Crystal record: MgSn3O4 (Pm)

MgSn3O4 was derived from MgZn3O4 (Pm; itself made from ZnO by substitution) by replacing Zn by Sn.

How was it computed?
VASP relaxed the cell in PBEsol, with PBE PAW potentials (O, Mg, Sn_d), a 520 eV cutoff, Gaussian smearing of 0.1 eV. That geometry also served for the hybrid HSE06@PBE (GPAW). A copy was also relaxed with the machine-learned potential PET-OMat-S.

Computing times, on virtual CPUs of a shared server
Method | k-points | One run
PBEsol (VASP) | 8×12×7 | not given
revTPSS (VASP) | 8×12×7 | not given
HSE06@PBE (GPAW) | 4×7×4 | 13 min on 8 CPUs
PET-OMat-S | n/a | under 1 s on 1 CPU
One run is the wall time to compute the 8-atom cell from scratch, at fixed geometry with those k-points, plus any analysis of its bands, orbitals and charges, which differs between methods.

An atom moved by 1.4 Å as the cell relaxed, so its bonds may not be those that it was built with. The cell's proportions changed by 73% as it relaxed. A machine-learned potential finds that this structure, once disturbed, distorts and gains at least 16 meV per atom. In PBEsol, the valence edge lies off the points of symmetry and was only roughly located, which at times puts the hole mass 10% or more off.

Where are the atoms?
Monoclinic, Pm (No. 6), with a = 5.617 Å, b = 3.318 Å, c = 8.455 Å, β = 105.8°
O 1b (0.450, 1/2, 0.791), 1b (0.760, 1/2, 0.308), 1a (0.288, 0, 0.326), 1a (0.108, 0, 0.607)
Mg 1a (0.945, 0, 0.364)
Sn 1b (0.068, 1/2, 0.767), 1b (0.389, 1/2, 0.192), 1a (0.513, 0, 0.645)

Mg has 4 O at 1.95 to 2.03 Å.

What does the calculation predict?
Property | Method and value
Band gap (eV) | PBEsol gives 0.91, HSE06@PBE gives 1.55
Formation energy (eV/atom) | PBEsol gives −1.554
Volume per atom (Å³) | PBEsol gives 18.96, PET-OMat-S gives 20.29
Harmonic-mean hole mass (m_e) | PBEsol gives 0.91

In PBEsol the gap is indirect; the valence edge is mainly O p and Sn s.

What is known of its stability?
At 0 K, PET-OMat-S finds almost no stiffness against one strain.